Relaxed structures: V2ZnAl

Films of V2ZnAl with (110) faces were cut to different thicknesses. Each has the bulk's composition, and bare surfaces. The in-plane lattice was held at the bulk's, and all atoms relaxed.

The (110) surface of V2ZnAl (P4/mmm), 3.7 Å film, relaxed in PBEsol (GPAW):
8
Lattice="8.0563 0 0 0 3.6645 0 0 0 14.8277" pbc="T T F"
Al 4.028 0 6.387
Zn 0 0 6.556
V 2.081 1.832 6.613
V 5.975 1.832 6.613
V 2.081 0 8.214
V 5.975 0 8.214
Zn 0 1.832 8.272
Al 4.028 1.832 8.441

The (110) surface of V2ZnAl (P4/mmm), 5.5 Å film, relaxed in PBEsol (GPAW):
12
Lattice="8.0563 0 0 0 3.6645 0 0 0 16.6554" pbc="T T F"
Al 4.028 0 6.363
Zn 0 0 6.525
V 2.017 1.832 6.665
V 6.039 1.832 6.665
V 2.024 0 8.328
V 6.032 0 8.328
Zn 0 1.832 8.328
Al 4.028 1.832 8.328
V 2.017 1.832 9.991
V 6.039 1.832 9.991
Zn 0 0 10.13
Al 4.028 0 10.292

The (110) surface of V2ZnAl (P4/mmm), 7.3 Å film, relaxed in PBEsol (GPAW):
16
Lattice="8.0563 0 0 0 3.6645 0 0 0 18.4831" pbc="T T F"
Al 4.028 0 6.341
Zn 0 0 6.552
V 2.003 1.832 6.628
V 6.053 1.832 6.628
V 2.038 0 8.307
V 6.018 0 8.307
Al 4.028 1.832 8.273
Zn 0 1.832 8.364
Zn 0 0 10.119
Al 4.028 0 10.21
V 2.038 1.832 10.177
V 6.018 1.832 10.177
V 2.003 0 11.855
V 6.053 0 11.855
Zn 0 1.832 11.931
Al 4.028 1.832 12.142

The (110) surface of V2ZnAl (P4/mmm), 9.1 Å film, relaxed in PBEsol (GPAW):
20
Lattice="8.0563 0 0 0 3.6645 0 0 0 20.3108" pbc="T T F"
Al 4.028 0 6.352
Zn 0 0 6.553
V 1.998 1.832 6.638
V 6.058 1.832 6.638
V 2.023 0 8.325
V 6.034 0 8.325
Al 4.028 1.832 8.266
Zn 0 1.832 8.374
Zn 0 0 10.155
Al 4.028 0 10.155
V 2.054 1.832 10.155
V 6.003 1.832 10.155
Zn 0 1.832 11.937
V 2.023 0 11.985
V 6.034 0 11.985
Al 4.028 1.832 12.044
V 1.998 1.832 13.673
V 6.058 1.832 13.673
Zn 0 0 13.757
Al 4.028 0 13.959
